Relaxed structures: Zn2In2GaGe

Biaxial strain was applied to Zn2In2GaGe in the (001) plane. Positive strain is tensile. Indices refer to the conventional cell of the ordered crystal (P1). The atoms and the rest of the lattice relaxed, so that the only stress is the imposed one.

Zn2In2GaGe (P1), relaxed in PBEsol:
6
Lattice="1.3851 -3.777 0.014 5.2654 -0.0164 -0.0524 0.1585 -2.0957 5.9003" pbc="T T T"
In 2.059 -1.349 0.936
Zn 6.024 -4.016 1.069
Ge 4.659 -2.393 2.567
Ga 2.232 -3.457 3.299
Zn 0.739 -1.895 4.812
In 4.714 -4.557 4.903

Zn2In2GaGe (P1), -1.6% biaxial strain in the (001) plane, relaxed in r2SCAN:
6
Lattice="1.3711 -3.7546 0.0137 5.1912 -0.0239 -0.03 0.1845 -2.073 6.0204" pbc="T T T"
In 2.032 -1.35 0.942
Zn 5.942 -3.992 1.125
Ge 4.625 -2.374 2.678
Ga 2.204 -3.435 3.344
Zn 0.759 -1.88 4.917
In 4.677 -4.524 5.007

Zn2In2GaGe (P1), -1.6% biaxial strain in the (001) plane, relaxed in PBEsol:
6
Lattice="1.3638 -3.7164 0.0134 5.1815 -0.0172 -0.0573 0.1497 -2.0639 5.9757" pbc="T T T"
In 2.037 -1.325 0.956
Zn 5.939 -3.948 1.068
Ge 4.583 -2.363 2.61
Ga 2.172 -3.404 3.329
Zn 0.724 -1.866 4.88
In 4.63 -4.486 4.953

Zn2In2GaGe (P1), -0.8% biaxial strain in the (001) plane, relaxed in r2SCAN:
6
Lattice="1.3822 -3.7851 0.0129 5.2334 -0.0241 -0.0242 0.1926 -2.086 5.9835" pbc="T T T"
In 2.043 -1.361 0.93
Zn 5.987 -4.028 1.128
Ge 4.668 -2.391 2.659
Ga 2.238 -3.454 3.329
Zn 0.767 -1.892 4.885
In 4.721 -4.56 4.985

Zn2In2GaGe (P1), -0.8% biaxial strain in the (001) plane, relaxed in PBEsol:
6
Lattice="1.3749 -3.7467 0.0131 5.2236 -0.0174 -0.0569 0.152 -2.0797 5.9365" pbc="T T T"
In 2.048 -1.337 0.945
Zn 5.982 -3.981 1.066
Ge 4.62 -2.379 2.585
Ga 2.201 -3.431 3.313
Zn 0.73 -1.881 4.845
In 4.67 -4.523 4.924

Zn2In2GaGe (P1), +0.8% biaxial strain in the (001) plane, relaxed in r2SCAN:
6
Lattice="1.4045 -3.8462 0.0076 5.3177 -0.0245 -0.0151 0.2054 -2.1075 5.9139" pbc="T T T"
In 2.063 -1.382 0.903
Zn 6.074 -4.098 1.132
Ge 4.751 -2.419 2.622
Ga 2.307 -3.493 3.296
Zn 0.78 -1.914 4.821
In 4.807 -4.629 4.945

Zn2In2GaGe (P1), +0.8% biaxial strain in the (001) plane, relaxed in PBEsol:
6
Lattice="1.3971 -3.8071 0.0117 5.3077 -0.0177 -0.0424 0.1719 -2.1043 5.8635" pbc="T T T"
In 2.07 -1.359 0.925
Zn 6.069 -4.053 1.076
Ge 4.703 -2.408 2.553
Ga 2.268 -3.476 3.282
Zn 0.754 -1.902 4.778
In 4.766 -4.589 4.885

Zn2In2GaGe (P1), +1.6% biaxial strain in the (001) plane, relaxed in r2SCAN:
6
Lattice="1.4157 -3.8767 0.0064 5.3598 -0.0248 -0.0075 0.215 -2.1194 5.8799" pbc="T T T"
In 2.073 -1.394 0.89
Zn 6.118 -4.133 1.14
Ge 4.793 -2.434 2.607
Ga 2.345 -3.513 3.281
Zn 0.79 -1.925 4.789
In 4.853 -4.664 4.929

Zn2In2GaGe (P1), +1.6% biaxial strain in the (001) plane, relaxed in PBEsol:
6
Lattice="1.4083 -3.8373 0.01 5.3497 -0.018 -0.0276 0.1901 -2.1121 5.8233" pbc="T T T"
In 2.082 -1.37 0.914
Zn 6.111 -4.089 1.089
Ge 4.747 -2.422 2.543
Ga 2.308 -3.495 3.264
Zn 0.774 -1.907 4.74
In 4.822 -4.619 4.868

Zn2In2GaGe (P1), +1.6% biaxial strain in the (001) plane, other dimensions held, relaxed in r2SCAN:
6
Lattice="1.4157 -3.8767 0.0114 5.36 -0.0247 -0.0194 0.2033 -2.1311 5.9496" pbc="T T T"
In 2.075 -1.396 0.904
Zn 6.119 -4.13 1.145
Ge 4.797 -2.433 2.633
Ga 2.33 -3.523 3.319
Zn 0.776 -1.941 4.85
In 4.839 -4.675 4.974

Zn2In2GaGe (P1), +1.6% biaxial strain in the (001) plane, other dimensions held, relaxed in PBEsol:
6
Lattice="1.4082 -3.8373 0.0138 5.3499 -0.0178 -0.0533 0.1624 -2.1278 5.9006" pbc="T T T"
In 2.084 -1.372 0.927
Zn 6.115 -4.085 1.079
Ge 4.742 -2.425 2.556
Ga 2.284 -3.507 3.305
Zn 0.744 -1.927 4.808
In 4.793 -4.633 4.908
